Relaxed structures: Cu3Zn

One point defect at a time was put into Cu3Zn: Cu vacancy (site 2 of 3); Cu vacancy (site 3 of 3); Cu-on-Zn antisite. The perfect cell has 32 atoms. Its lattice was held, and the atoms relaxed.

Cu3Zn (C2/m), relaxed in r2SCAN:
{"group": "C2/m", "cell": {"a": 5.117, "b": 5.117, "c": 7.716, "beta": 109.37}, "sites": [["Cu", "4e", 0.25, 0.25, 0], ["Cu", "4h", 0, 0.2501, 0.5], ["Cu", "4i", 0.1233, 0, 0.2467], ["Zn", "4i", 0.1264, 0.5, 0.2528]]}

Cu3Zn (C2/m), relaxed in PBEsol:
{"group": "C2/m", "cell": {"a": 5.099, "b": 5.099, "c": 7.685, "beta": 109.38}, "sites": [["Cu", "4e", 0.25, 0.25, 0], ["Cu", "4h", 0, 0.2501, 0.5], ["Cu", "4i", 0.1233, 0, 0.2467], ["Zn", "4i", 0.1264, 0.5, 0.2527]]}

Cu3Zn (C2/m), relaxed in r2SCAN+D3(BJ)-ATM:
{"group": "C2/m", "cell": {"a": 5.093, "b": 5.093, "c": 7.695, "beta": 109.33}, "sites": [["Cu", "4e", 0.25, 0.25, 0], ["Cu", "4h", 0, 0.2501, 0.5], ["Cu", "4i", 0.1233, 0, 0.2467], ["Zn", "4i", 0.1264, 0.5, 0.2528]]}

A neutral Cu vacancy (site 2 of 3) in Cu3Zn (C2/m), 32-atom cell, relaxed in r2SCAN:
{"group": "C2", "cell": {"a": 10.235, "b": 10.235, "c": 7.716, "beta": 109.37}, "sites": [["Cu", "2b", 0, 0.1264, 0.5], ["Cu", "2b", 0, 0.624, 0.5], ["Cu", "2b", 0, 0.8752, 0.5], ["Cu", "4c", 0.0624, 0.0009, 0.2476], ["Cu", "4c", 0.0632, 0.5, 0.2487], ["Cu", "4c", 0.1241, 0.3748, 0.9985], ["Cu", "4c", 0.1242, 0.6245, 0.9956], ["Cu", "4c", 0.1243, 0.1253, 0.9983], ["Cu", "4c", 0.1256, 0.8753, 0.0008], ["Cu", "4c", 0.1885, 0.2492, 0.7525], ["Cu", "4c", 0.1894, 0.7498, 0.7517], ["Cu", "4c", 0.249, 0.3749, 0.5012], ["Cu", "4c", 0.2498, 0.1249, 0.4999], ["Zn", "4c", 0.0619, 0.2534, 0.2584], ["Zn", "4c", 0.0633, 0.7499, 0.2531], ["Zn", "4c", 0.1819, 0.4969, 0.7412], ["Zn", "4c", 0.1872, 0.9998, 0.747]]}

A neutral Cu vacancy (site 2 of 3) in Cu3Zn (C2/m), 32-atom cell, relaxed in PBEsol:
{"group": "C2", "cell": {"a": 10.198, "b": 10.198, "c": 7.685, "beta": 109.38}, "sites": [["Cu", "2b", 0, 0.1264, 0.5], ["Cu", "2b", 0, 0.6241, 0.5], ["Cu", "2b", 0, 0.8752, 0.5], ["Cu", "4c", 0.0624, 0.001, 0.2475], ["Cu", "4c", 0.0632, 0.5001, 0.2488], ["Cu", "4c", 0.1242, 0.3748, 0.9987], ["Cu", "4c", 0.1243, 0.6245, 0.9958], ["Cu", "4c", 0.1243, 0.1254, 0.9986], ["Cu", "4c", 0.1257, 0.8753, 0.0009], ["Cu", "4c", 0.1885, 0.2492, 0.7525], ["Cu", "4c", 0.1894, 0.7497, 0.7517], ["Cu", "4c", 0.249, 0.3749, 0.5011], ["Cu", "4c", 0.2498, 0.1249, 0.4999], ["Zn", "4c", 0.0617, 0.2535, 0.2587], ["Zn", "4c", 0.0632, 0.7499, 0.253], ["Zn", "4c", 0.1816, 0.4967, 0.7409], ["Zn", "4c", 0.1871, 0.9998, 0.7471]]}

A neutral Cu vacancy (site 2 of 3) in Cu3Zn (C2/m), 32-atom cell, relaxed in r2SCAN+D3(BJ)-ATM:
{"group": "C2", "cell": {"a": 10.187, "b": 10.187, "c": 7.695, "beta": 109.33}, "sites": [["Cu", "2b", 0, 0.1269, 0.5], ["Cu", "2b", 0, 0.6235, 0.5], ["Cu", "2b", 0, 0.8752, 0.5], ["Cu", "4c", 0.0624, 0.0009, 0.2476], ["Cu", "4c", 0.0631, 0.5, 0.2488], ["Cu", "4c", 0.1242, 0.3748, 0.9986], ["Cu", "4c", 0.1243, 0.6246, 0.9959], ["Cu", "4c", 0.1244, 0.1253, 0.9986], ["Cu", "4c", 0.1255, 0.8753, 0.0007], ["Cu", "4c", 0.1883, 0.2493, 0.7524], ["Cu", "4c", 0.1893, 0.7497, 0.7516], ["Cu", "4c", 0.2485, 0.3749, 0.5011], ["Cu", "4c", 0.2498, 0.1249, 0.4998], ["Zn", "4c", 0.0618, 0.2535, 0.2584], ["Zn", "4c", 0.0633, 0.7499, 0.2533], ["Zn", "4c", 0.1818, 0.4969, 0.7413], ["Zn", "4c", 0.1871, 0.9998, 0.7468]]}

A neutral Cu vacancy (site 3 of 3) in Cu3Zn (C2/m), 32-atom cell, relaxed in r2SCAN:
31
Lattice="0 -7.2371 0 7.2371 0 0 -1.8093 -1.8093 7.279" pbc="T T T"
Cu 1.811 -7.238 0.014
Cu -0.001 -5.426 0.014
Cu 3.619 -5.415 0
Cu 1.822 -3.618 0
Cu 5.415 -3.612 0.002
Cu 3.625 -1.822 0.002
Cu 7.23 -1.813 0.013
Cu 5.424 -0.007 0.013
Cu -0.002 -7.239 1.797
Cu 3.619 -7.238 1.794
Zn 1.862 -5.375 1.833
Zn 5.377 -5.376 1.836
Cu -0.001 -3.618 1.794
Zn 1.861 -1.86 1.836
Zn 5.376 -1.861 1.844
Cu 1.811 -7.232 3.619
Cu 5.427 -7.235 3.625
Cu 0.005 -5.426 3.619
Cu 3.615 -5.428 3.643
Cu 1.809 -3.622 3.643
Cu 0.002 -1.81 3.625
Cu 5.427 -3.62 3.651
Cu 3.617 -1.81 3.651
Zn 0.002 -7.235 5.438
Zn 3.616 -3.621 5.433
Zn 3.617 -7.236 5.459
Cu 1.808 -5.429 5.479
Cu 5.431 -5.431 5.466
Zn 0.001 -3.62 5.459
Cu 1.806 -1.806 5.466
Cu 5.431 -1.806 5.485

A neutral Cu vacancy (site 3 of 3) in Cu3Zn (C2/m), 32-atom cell, relaxed in PBEsol:
31
Lattice="0 -7.2109 0 7.2109 0 0 -1.8027 -1.8027 7.2494" pbc="T T T"
Cu 1.804 -7.211 0.014
Cu 0 -5.407 0.014
Cu 3.606 -5.395 0
Cu 1.816 -3.605 0
Cu 5.395 -3.6 0.002
Cu 3.611 -1.816 0.002
Cu 7.205 -1.806 0.013
Cu 5.405 -0.006 0.013
Cu -0.002 -7.213 1.79
Cu 3.606 -7.212 1.787
Zn 1.856 -5.355 1.826
Zn 5.357 -5.356 1.828
Cu -0.001 -3.605 1.787
Zn 1.855 -1.854 1.828
Zn 5.356 -1.855 1.835
Cu 1.804 -7.206 3.604
Cu 5.408 -7.209 3.61
Cu 0.004 -5.407 3.604
Cu 3.603 -5.407 3.629
Cu 1.804 -3.608 3.629
Cu 5.406 -3.607 3.636
Cu 0.002 -1.803 3.61
Cu 3.604 -1.805 3.636
Zn 0.001 -7.21 5.416
Zn 3.604 -7.21 5.436
Cu 5.411 -5.411 5.445
Zn 0.001 -3.607 5.436
Zn 3.603 -3.608 5.413
Cu 1.799 -1.799 5.445
Cu 1.801 -5.41 5.456
Cu 5.411 -1.8 5.462

A neutral Cu vacancy (site 3 of 3) in Cu3Zn (C2/m), 32-atom cell, relaxed in r2SCAN+D3(BJ)-ATM:
31
Lattice="0 -7.2033 0 7.2033 0 0 -1.8008 -1.8008 7.2616" pbc="T T T"
Cu 1.802 -7.204 0.015
Cu -0.001 -5.401 0.015
Cu 3.603 -5.389 0.001
Cu 1.815 -3.601 0.001
Cu 5.389 -3.596 0.002
Cu 3.607 -1.814 0.002
Cu 7.197 -1.804 0.014
Cu 5.399 -0.006 0.014
Cu -0.002 -7.205 1.793
Cu 3.602 -7.204 1.79
Zn 1.856 -5.348 1.829
Zn 5.349 -5.348 1.831
Cu -0.001 -3.601 1.79
Zn 1.856 -1.854 1.831
Zn 5.348 -1.855 1.839
Cu 1.802 -7.199 3.609
Cu 5.402 -7.201 3.616
Cu 0.004 -5.401 3.609
Cu 3.599 -5.401 3.634
Cu 1.803 -3.604 3.634
Cu 5.4 -3.603 3.641
Cu 0.002 -1.801 3.616
Cu 3.6 -1.804 3.641
Zn 0.001 -7.202 5.425
Zn 3.6 -7.203 5.445
Zn 0.001 -3.603 5.445
Zn 3.599 -3.604 5.422
Cu 1.799 -5.404 5.465
Cu 5.406 -5.406 5.454
Cu 1.797 -1.797 5.454
Cu 5.406 -1.798 5.471

A neutral Cu-on-Zn antisite in Cu3Zn (C2/m), 32-atom cell, relaxed in r2SCAN:
32
Lattice="0 -7.2371 0 7.2371 0 0 -1.8093 -1.8093 7.279" pbc="T T T"
Cu -0.002 -7.239 1.803
Cu 3.62 -7.239 1.805
Zn 1.813 -5.424 1.835
Zn 5.425 -5.426 1.833
Cu -0.002 -3.618 1.805
Cu 3.619 -3.618 1.796
Zn 1.811 -1.812 1.833
Zn 5.426 -1.811 1.837
Cu 1.812 -7.236 3.641
Cu 5.425 -7.236 3.641
Cu 0.001 -5.425 3.641
Cu 3.618 -5.415 3.65
Cu 1.822 -3.619 3.65
Cu 5.414 -3.619 3.649
Cu 0.001 -1.813 3.641
Cu 3.618 -1.823 3.649
Zn -0.001 -7.238 5.44
Zn 3.618 -7.238 5.44
Zn -0.001 -3.619 5.44
Cu 3.618 -3.619 5.444
Cu 1.82 -5.417 5.482
Cu 5.418 -5.417 5.479
Cu 1.82 -1.819 5.479
Cu 5.418 -1.819 5.48
Cu 1.811 -7.239 7.276
Cu 5.426 -7.238 7.278
Cu -0.002 -5.426 7.276
Cu 3.621 -5.417 7.269
Cu 1.82 -3.617 7.269
Cu 5.417 -3.618 7.271
Cu 0 -1.811 7.278
Cu 3.619 -1.82 7.271

A neutral Cu-on-Zn antisite in Cu3Zn (C2/m), 32-atom cell, relaxed in PBEsol:
32
Lattice="0 -7.2109 0 7.2109 0 0 -1.8027 -1.8027 7.2494" pbc="T T T"
Cu -0.002 -7.213 1.796
Cu 3.606 -7.212 1.798
Zn 1.806 -5.405 1.827
Zn 5.406 -5.406 1.825
Cu -0.001 -3.604 1.798
Cu 3.606 -3.605 1.789
Zn 1.805 -1.805 1.825
Zn 5.407 -1.804 1.83
Cu 1.805 -7.21 3.626
Cu 5.405 -7.21 3.626
Cu 0.001 -5.406 3.626
Cu 3.605 -5.395 3.635
Cu 1.816 -3.606 3.635
Cu 5.394 -3.606 3.634
Cu 0.001 -1.806 3.626
Cu 3.605 -1.816 3.634
Zn -0.001 -7.212 5.418
Zn 3.605 -7.212 5.418
Zn -0.001 -3.606 5.418
Cu 3.605 -3.606 5.422
Cu 1.813 -5.398 5.46
Cu 5.399 -5.398 5.457
Cu 1.813 -1.812 5.457
Cu 5.399 -1.812 5.457
Cu 1.805 -7.213 7.246
Cu 5.406 -7.211 7.249
Cu -0.002 -5.406 7.246
Cu 3.607 -5.398 7.24
Cu 1.813 -3.603 7.24
Cu 5.397 -3.605 7.241
Cu -0.001 -1.805 7.249
Cu 3.606 -1.814 7.241

A neutral Cu-on-Zn antisite in Cu3Zn (C2/m), 32-atom cell, relaxed in r2SCAN+D3(BJ)-ATM:
32
Lattice="0 -7.2033 0 7.2033 0 0 -1.8008 -1.8008 7.2616" pbc="T T T"
Cu -0.001 -7.205 1.8
Cu 3.603 -7.205 1.8
Zn 1.804 -5.399 1.831
Zn 5.4 -5.4 1.828
Cu -0.002 -3.601 1.8
Cu 3.602 -3.601 1.792
Zn 1.803 -1.803 1.828
Zn 5.401 -1.802 1.833
Cu 1.804 -7.202 3.633
Cu 5.399 -7.202 3.632
Cu 0.001 -5.4 3.633
Cu 3.601 -5.39 3.641
Cu 1.814 -3.602 3.641
Cu 5.389 -3.602 3.64
Cu 0.001 -1.804 3.632
Cu 3.601 -1.814 3.64
Zn -0.001 -7.204 5.427
Zn 3.602 -7.204 5.427
Zn -0.001 -3.602 5.427
Cu 3.601 -3.602 5.431
Cu 1.811 -5.392 5.469
Cu 5.393 -5.392 5.466
Cu 1.811 -1.81 5.466
Cu 5.393 -1.81 5.466
Cu 1.803 -7.205 7.258
Cu 5.401 -7.204 7.261
Cu -0.002 -5.401 7.258
Cu 3.604 -5.392 7.252
Cu 1.811 -3.6 7.252
Cu 5.392 -3.601 7.253
Cu -0.001 -1.803 7.261
Cu 3.602 -1.811 7.253
